Crystal record: La2ZnPtO6 (C2/m)

The starting structure is a calculated one from the Alexandria database (agm005507073).

Structure relaxed by HSE06 in the program VASP. Relaxed separately: r2SCAN (VASP) and the machine-learned potential MACE-MPA-0.

Computing times, on virtual CPUs of a shared Intel Xeon server
Method | k-points | One run
HSE06 (VASP) | 3×3×3 | 7.1 min on 16 CPUs
r2SCAN (VASP) | 6×6×6 | 4.4 min on 6 CPUs
HSE12s (VASP) | 3×3×3 | 5.2 min on 16 CPUs
MACE-MPA-0 | n/a | under 1 s on 1 CPU
One run is the wall time to compute the 10-atom cell from scratch, at fixed geometry with those k-points, plus any analysis of its bands, orbitals and charges, which differs between methods. Semilocal runs correct the energies, forces and stresses of HSE06 (VASP) for a coarse k-mesh, and a single run's time leaves them out.

Spin-orbit coupling is left out of the properties listed below, though the crystal holds Pt. The HSE06 k-mesh is coarse, which can put its gap about 0.05 eV off.

Property | Method and value
Band gap (eV) | HSE06 gives 3.41, r2SCAN gives 2.05
Formation energy (eV/atom) | HSE06 gives −2.339, r2SCAN gives −2.493, MACE-MPA-0 gives −2.343
Volume per atom (Å³) | HSE06 gives 12.56, r2SCAN gives 12.60, MACE-MPA-0 gives 13.03
Bulk modulus (GPa) | MACE-MPA-0 gives 139
Harmonic-mean hole mass (m_e) | HSE06 gives 1.73, r2SCAN gives 1.78

In HSE06 the gap is direct. LDA in the program GPAW has no result, as it didn't converge within the allowed steps. MS2 in the program GPAW has no result, as it didn't converge within the allowed steps.

A sample of this composition has been made, with a cell that fits P21/c (Ouchetto et al., 1997).

At 0 K, MACE-MPA-0 finds it unstable, with imaginary vibration in a supercell of 80 atoms (down to 85i cm⁻¹).

The crystal is monoclinic (C2/m). Its primitive cell in fractional coordinates:
a, b, c = 5.624, 5.624, 5.666 Å; α, β, γ = 120.11°, 120.11°, 59.09°
O 0.2568 0.2568 0.1605
O 0.7432 0.7432 0.8395
O 0.8047 0.3105 0.312
O 0.1953 0.6895 0.688
O 0.6895 0.1953 0.688
O 0.3105 0.8047 0.312
Zn 0 0 0
La 0.2496 0.2496 0.7362
La 0.7504 0.7504 0.2638
Pt 0.5 0.5 0.5